Relaxed structures: W3GeSi5

Shear strain was applied to W3GeSi5 between [001] and [010]. The strain is the decrease of the right angle between them, in hundredths of a radian. Indices refer to the conventional cell of the ordered crystal (Cm). On the tetragonal axes of the simpler crystal in which Si and Ge aren't told apart, [001] is of the type <100> and [010] is of the type <100>. Only the atoms relaxed in the strained cells.

W3GeSi5 (Cm), +1.5% shear strain between [001] and [010], relaxed in PBE (GPAW):
9
Lattice="1.6121 -1.614 3.9684 1.6365 1.6384 3.9684 -9.7554 -0.0732 0.0003" pbc="T T T"
Si -6.546 -0.05 2.678
Si -3.213 -0.022 2.664
Si 0.003 -0.001 2.651
W 1.607 -1.613 3.968
W -4.897 1.588 3.97
Si -6.511 -0.048 5.278
Ge -3.26 -0.026 5.291
Si 0.01 0.001 5.273
W 0.029 0 7.914

W3GeSi5 (Cm), +3% shear strain between [001] and [010], relaxed in PBE (GPAW):
9
Lattice="1.5999 -1.6019 3.9684 1.6487 1.6506 3.9684 -9.7554 -0.1464 0.0003" pbc="T T T"
Si 0.003 -0.001 2.65
Si -6.547 -0.1 2.677
Si -3.213 -0.045 2.663
W 1.595 -1.6 3.968
W -4.885 1.55 3.969
Si -6.511 -0.096 5.278
Ge -3.26 -0.051 5.291
Si 0.01 0.001 5.274
W 0.029 0 7.914

W3GeSi5 (Cm), +4.5% shear strain between [001] and [010], relaxed in PBE (GPAW):
9
Lattice="1.5877 -1.5897 3.9684 1.6609 1.6628 3.9684 -9.7554 -0.2196 0.0003" pbc="T T T"
Si 0.002 -0.002 2.649
Si -6.547 -0.15 2.676
Si -3.212 -0.067 2.662
W 1.583 -1.587 3.968
W -4.874 1.512 3.969
Si -6.51 -0.144 5.279
Ge -3.26 -0.077 5.292
Si 0.011 0.002 5.275
W 0.029 0 7.914
